Relaxed structures: Mg2CdZn4O7

In Mg2CdZn4O7, every Zn atom was replaced by Co, Cu or Ge. Each began in the structure of Mg2CdZn4O7, and the atoms and the lattice relaxed within its symmetry.

Mg2CdCo4O7 (R3m), spin-polarized, relaxed in PBEsol (VASP):
{"group": "R3m", "cell": {"a": 3.217, "c": 55.133}, "sites": [["Cd", "3a", 0, 0, 0.7143], ["Co", "3a", 0, 0, 0.2815], ["Co", "3a", 0, 0, 0.5708], ["Co", "3a", 0, 0, 0.8605], ["Co", "3a", 0, 0, 0.9931], ["Mg", "3a", 0, 0, 0.1467], ["Mg", "3a", 0, 0, 0.4322], ["O", "3a", 0, 0, 0.0272], ["O", "3a", 0, 0, 0.1829], ["O", "3a", 0, 0, 0.3169], ["O", "3a", 0, 0, 0.4681], ["O", "3a", 0, 0, 0.6063], ["O", "3a", 0, 0, 0.7543], ["O", "3a", 0, 0, 0.8953]]}

Mg2CdCu4O7 (R3m), relaxed in PBEsol (VASP):
{"group": "R3m", "cell": {"a": 3.225, "c": 55.63}, "sites": [["Cd", "3a", 0, 0, 0.2851], ["Cu", "3a", 0, 0, 0.0057], ["Cu", "3a", 0, 0, 0.1413], ["Cu", "3a", 0, 0, 0.4293], ["Cu", "3a", 0, 0, 0.7176], ["Mg", "3a", 0, 0, 0.5678], ["Mg", "3a", 0, 0, 0.8535], ["O", "3a", 0, 0, 0.1057], ["O", "3a", 0, 0, 0.2456], ["O", "3a", 0, 0, 0.3944], ["O", "3a", 0, 0, 0.5323], ["O", "3a", 0, 0, 0.6829], ["O", "3a", 0, 0, 0.8179], ["O", "3a", 0, 0, 0.971]]}

Mg2CdGe4O7 (R3m), unstable to distortion according to a learned potential, relaxed in PBEsol (VASP):
{"group": "R3m", "cell": {"a": 3.212, "c": 71.916}, "sites": [["Cd", "3a", 0, 0, 0.7245], ["Ge", "3a", 0, 0, 0.014], ["Ge", "3a", 0, 0, 0.2888], ["Ge", "3a", 0, 0, 0.5644], ["Ge", "3a", 0, 0, 0.8437], ["Mg", "3a", 0, 0, 0.1339], ["Mg", "3a", 0, 0, 0.4307], ["O", "3a", 0, 0, 0.0389], ["O", "3a", 0, 0, 0.162], ["O", "3a", 0, 0, 0.3396], ["O", "3a", 0, 0, 0.4587], ["O", "3a", 0, 0, 0.6097], ["O", "3a", 0, 0, 0.756], ["O", "3a", 0, 0, 0.8851]]}
